Relaxed structures: NbW

In NbW, every W atom was replaced by Ag, Ta or Au. Each began in the structure of NbW, and the atoms and the lattice relaxed within its symmetry.

NbW (P4/nmm), relaxed in r2SCAN (VASP):
{"group": "P4/nmm", "origin": 2, "cell": {"a": 3.218, "c": 13.02}, "sites": [["Nb", "2c", 0.25, 0.25, 0.1947], ["Nb", "2c", 0.25, 0.25, 0.9358], ["W", "2c", 0.25, 0.25, 0.439], ["W", "2c", 0.25, 0.25, 0.6797]]}

NbW (P4/nmm), relaxed in PBEsol (GPAW):
{"group": "P4/nmm", "origin": 2, "cell": {"a": 3.195, "c": 12.913}, "sites": [["Nb", "2c", 0.25, 0.25, 0.1941], ["Nb", "2c", 0.25, 0.25, 0.9359], ["W", "2c", 0.25, 0.25, 0.4389], ["W", "2c", 0.25, 0.25, 0.6805]]}

NbAg (P4/nmm), relaxed in r2SCAN (VASP):
{"group": "P4/nmm", "origin": 2, "cell": {"a": 3.358, "c": 12.57}, "sites": [["Ag", "2c", 0.25, 0.25, 0.4389], ["Ag", "2c", 0.25, 0.25, 0.6818], ["Nb", "2c", 0.25, 0.25, 0.1876], ["Nb", "2c", 0.25, 0.25, 0.936]]}

NbAg (P4/nmm), relaxed in PBEsol (GPAW):
{"group": "P4/nmm", "origin": 2, "cell": {"a": 3.325, "c": 12.409}, "sites": [["Ag", "2c", 0.25, 0.25, 0.4392], ["Ag", "2c", 0.25, 0.25, 0.6814], ["Nb", "2c", 0.25, 0.25, 0.1894], ["Nb", "2c", 0.25, 0.25, 0.9359]]}

TaNb (P4/nmm), relaxed in r2SCAN (VASP):
{"group": "P4/nmm", "origin": 2, "cell": {"a": 3.302, "c": 13.242}, "sites": [["Nb", "2c", 0.25, 0.25, 0.1869], ["Nb", "2c", 0.25, 0.25, 0.9373], ["Ta", "2c", 0.25, 0.25, 0.4375], ["Ta", "2c", 0.25, 0.25, 0.6882]]}

TaNb (P4/nmm), relaxed in PBEsol (GPAW):
{"group": "P4/nmm", "origin": 2, "cell": {"a": 3.278, "c": 13.092}, "sites": [["Nb", "2c", 0.25, 0.25, 0.1863], ["Nb", "2c", 0.25, 0.25, 0.9375], ["Ta", "2c", 0.25, 0.25, 0.4373], ["Ta", "2c", 0.25, 0.25, 0.6888]]}

NbAu (P4/nmm), relaxed in PBEsol (GPAW):
{"group": "P4/nmm", "origin": 2, "cell": {"a": 3.371, "c": 12.25}, "sites": [["Au", "2c", 0.25, 0.25, 0.4376], ["Au", "2c", 0.25, 0.25, 0.6876], ["Nb", "2c", 0.25, 0.25, 0.1921], ["Nb", "2c", 0.25, 0.25, 0.9356]]}

NbAu (P4/nmm), held on the lattice of NbW, relaxed in r2SCAN (VASP):
{"group": "P4/nmm", "origin": 2, "cell": {"a": 3.218, "c": 13.02}, "sites": [["Au", "2c", 0.25, 0.25, 0.4362], ["Au", "2c", 0.25, 0.25, 0.691], ["Nb", "2c", 0.25, 0.25, 0.1875], ["Nb", "2c", 0.25, 0.25, 0.9396]]}

NbAu (P4/nmm), held on the lattice of NbW, relaxed in PBEsol (GPAW):
{"group": "P4/nmm", "origin": 2, "cell": {"a": 3.195, "c": 12.913}, "sites": [["Au", "2c", 0.25, 0.25, 0.436], ["Au", "2c", 0.25, 0.25, 0.6918], ["Nb", "2c", 0.25, 0.25, 0.1866], ["Nb", "2c", 0.25, 0.25, 0.94]]}
